Relaxed structures: LaAg3Al

In LaAg3Al, one Al atom in 5 was replaced by Ge, In or Sn. All runs used one cell of 25 atoms, in which the atoms and the lattice relaxed.

LaAg3Al (I4mm), relaxed in PBEsol:
{"group": "I4mm", "cell": {"a": 4.264, "c": 11.604}, "sites": [["Ag", "2a", 0, 0, 0.6035], ["Ag", "4b", 0, 0.5, 0.2581], ["Al", "2a", 0, 0, 0.3835], ["La", "2a", 0, 0, 0.0021]]}

LaAg3Al (I4mm), relaxed in r2SCAN+SOC:
{"group": "I4mm", "cell": {"a": 4.394, "c": 11.364}, "sites": [["Ag", "2a", 0, 0, 0.6057], ["Ag", "4b", 0, 0.5, 0.259], ["Al", "2a", 0, 0, 0.3807], ["La", "2a", 0, 0, 0.0008]]}

LaAg3Al (I4mm), relaxed in HSE06:
{"group": "I4mm", "cell": {"a": 4.398, "c": 11.534}, "sites": [["Ag", "2a", 0, 0, 0.605], ["Ag", "4b", 0, 0.5, 0.2594], ["Al", "2a", 0, 0, 0.3824], ["La", "2a", 0, 0, 0.999]]}

Ge substituting for Al in LaAg3Al (I4mm), 1 in 5, relaxed in r2SCAN:
{"group": "I4", "cell": {"a": 10.272, "c": 10.423}, "sites": [["Ag", "2a", 0, 0, 0.3329], ["Ag", "4b", 0, 0.5, 0.2452], ["Ag", "8c", 0.0832, 0.2939, 0.9026], ["Ag", "8c", 0.0992, 0.8181, 0.7402], ["Ag", "8c", 0.109, 0.7678, 0.2388], ["Al", "8c", 0.1094, 0.3018, 0.1405], ["Ge", "2a", 0, 0, 0.5821], ["La", "2a", 0, 0, 0.0203], ["La", "8c", 0.0997, 0.2898, 0.4899]]}

Ge substituting for Al in LaAg3Al (I4mm), 1 in 5, relaxed in PBEsol:
{"group": "I4", "cell": {"a": 10.092, "c": 10.431}, "sites": [["Ag", "2a", 0, 0, 0.3331], ["Ag", "4b", 0, 0.5, 0.2473], ["Ag", "8c", 0.0819, 0.2918, 0.9037], ["Ag", "8c", 0.0994, 0.8193, 0.7388], ["Ag", "8c", 0.1107, 0.7663, 0.2408], ["Al", "8c", 0.1086, 0.3013, 0.1392], ["Ge", "2a", 0, 0, 0.58], ["La", "2a", 0, 0, 0.0213], ["La", "8c", 0.0991, 0.291, 0.4886]]}

Ge substituting for Al in LaAg3Al (I4mm), 1 in 5, relaxed in r2SCAN+SOC:
{"group": "I4", "cell": {"a": 10.261, "c": 10.432}, "sites": [["Ag", "2a", 0, 0, 0.3327], ["Ag", "4b", 0, 0.5, 0.2455], ["Ag", "8c", 0.0832, 0.2936, 0.9027], ["Ag", "8c", 0.0993, 0.8182, 0.7399], ["Ag", "8c", 0.1093, 0.7675, 0.239], ["Al", "8c", 0.1091, 0.3016, 0.1406], ["Ge", "2a", 0, 0, 0.5817], ["La", "2a", 0, 0, 0.0204], ["La", "8c", 0.0996, 0.2899, 0.4898]]}

Ge substituting for Al in LaAg3Al (I4mm), 1 in 5, relaxed in HSE06:
{"group": "I4", "cell": {"a": 10.423, "c": 10.274}, "sites": [["Ag", "2a", 0, 0, 0.3318], ["Ag", "4b", 0, 0.5, 0.2405], ["Ag", "8c", 0.082, 0.2972, 0.9026], ["Ag", "8c", 0.0997, 0.8185, 0.7414], ["Ag", "8c", 0.1065, 0.7681, 0.2369], ["Al", "8c", 0.1119, 0.3011, 0.1433], ["Ge", "2a", 0, 0, 0.585], ["La", "2a", 0, 0, 0.0171], ["La", "8c", 0.099, 0.2867, 0.4904]]}

In substituting for Al in LaAg3Al (I4mm), 1 in 5, relaxed in r2SCAN:
{"group": "I4", "cell": {"a": 9.948, "c": 11.291}, "sites": [["Ag", "2a", 0, 0, 0.3968], ["Ag", "4b", 0, 0.5, 0.236], ["Ag", "8c", 0.1003, 0.8075, 0.2394], ["Ag", "8c", 0.1031, 0.3057, 0.8906], ["Ag", "8c", 0.1104, 0.7778, 0.7485], ["Al", "8c", 0.0913, 0.2953, 0.1138], ["In", "2a", 0, 0, 0.6411], ["La", "2a", 0, 0, 0.9826], ["La", "8c", 0.0979, 0.2975, 0.503]]}

In substituting for Al in LaAg3Al (I4mm), 1 in 5, relaxed in PBEsol:
{"group": "I4", "cell": {"a": 9.643, "c": 11.545}, "sites": [["Ag", "2a", 0, 0, 0.3944], ["Ag", "4b", 0, 0.5, 0.2374], ["Ag", "8c", 0.099, 0.8036, 0.2401], ["Ag", "8c", 0.1021, 0.3058, 0.8944], ["Ag", "8c", 0.1085, 0.7829, 0.7496], ["Al", "8c", 0.0955, 0.2955, 0.113], ["In", "2a", 0, 0, 0.6298], ["La", "2a", 0, 0, 0.9837], ["La", "8c", 0.0992, 0.2992, 0.5005]]}

In substituting for Al in LaAg3Al (I4mm), 1 in 5, relaxed in r2SCAN+SOC:
{"group": "I4", "cell": {"a": 9.93, "c": 11.313}, "sites": [["Ag", "2a", 0, 0, 0.3973], ["Ag", "4b", 0, 0.5, 0.2359], ["Ag", "8c", 0.1002, 0.8077, 0.2396], ["Ag", "8c", 0.103, 0.3058, 0.8905], ["Ag", "8c", 0.1107, 0.7777, 0.7484], ["Al", "8c", 0.0913, 0.295, 0.1135], ["In", "2a", 0, 0, 0.6413], ["La", "2a", 0, 0, 0.982], ["La", "8c", 0.0978, 0.2975, 0.5032]]}

In substituting for Al in LaAg3Al (I4mm), 1 in 5, relaxed in HSE06:
{"group": "I4", "cell": {"a": 9.929, "c": 11.508}, "sites": [["Ag", "2a", 0, 0, 0.3981], ["Ag", "4b", 0, 0.5, 0.235], ["Ag", "8c", 0.0988, 0.8071, 0.239], ["Ag", "8c", 0.1027, 0.3065, 0.8916], ["Ag", "8c", 0.1109, 0.7786, 0.7483], ["Al", "8c", 0.0926, 0.2948, 0.1119], ["In", "2a", 0, 0, 0.6391], ["La", "2a", 0, 0, 0.9827], ["La", "8c", 0.0978, 0.2978, 0.505]]}

Sn substituting for Al in LaAg3Al (I4mm), 1 in 5, relaxed in r2SCAN:
{"group": "I4", "cell": {"a": 10.405, "c": 10.34}, "sites": [["Ag", "2a", 0, 0, 0.3244], ["Ag", "4b", 0, 0.5, 0.2436], ["Ag", "8c", 0.0842, 0.295, 0.9006], ["Ag", "8c", 0.1052, 0.8076, 0.7436], ["Ag", "8c", 0.1111, 0.7706, 0.2403], ["Al", "8c", 0.1033, 0.2987, 0.1402], ["La", "2a", 0, 0, 0.0101], ["La", "8c", 0.1006, 0.2973, 0.4912], ["Sn", "2a", 0, 0, 0.5879]]}

Sn substituting for Al in LaAg3Al (I4mm), 1 in 5, relaxed in PBEsol:
{"group": "I4", "cell": {"a": 10.212, "c": 10.363}, "sites": [["Ag", "2a", 0, 0, 0.3201], ["Ag", "4b", 0, 0.5, 0.2457], ["Ag", "8c", 0.0827, 0.2933, 0.9032], ["Ag", "8c", 0.1036, 0.8122, 0.7431], ["Ag", "8c", 0.1117, 0.7666, 0.2418], ["Al", "8c", 0.1056, 0.2986, 0.1403], ["La", "2a", 0, 0, 0.0119], ["La", "8c", 0.101, 0.2981, 0.4892], ["Sn", "2a", 0, 0, 0.5802]]}

Sn substituting for Al in LaAg3Al (I4mm), 1 in 5, relaxed in r2SCAN+SOC:
{"group": "I4", "cell": {"a": 10.395, "c": 10.346}, "sites": [["Ag", "2a", 0, 0, 0.324], ["Ag", "4b", 0, 0.5, 0.2438], ["Ag", "8c", 0.0841, 0.2948, 0.9008], ["Ag", "8c", 0.1053, 0.8078, 0.7434], ["Ag", "8c", 0.1114, 0.7702, 0.2405], ["Al", "8c", 0.1031, 0.2985, 0.1404], ["La", "2a", 0, 0, 0.0102], ["La", "8c", 0.1005, 0.2974, 0.4911], ["Sn", "2a", 0, 0, 0.5874]]}

Sn substituting for Al in LaAg3Al (I4mm), 1 in 5, relaxed in HSE06:
{"group": "I4", "cell": {"a": 10.708, "c": 9.93}, "sites": [["Ag", "2a", 0, 0, 0.3393], ["Ag", "4b", 0, 0.5, 0.2375], ["Ag", "8c", 0.0874, 0.2996, 0.8919], ["Ag", "8c", 0.1095, 0.7975, 0.7432], ["Ag", "8c", 0.1102, 0.783, 0.2393], ["Al", "8c", 0.0966, 0.2977, 0.141], ["La", "2a", 0, 0, 0.0045], ["La", "8c", 0.0971, 0.2964, 0.4952], ["Sn", "2a", 0, 0, 0.6129]]}
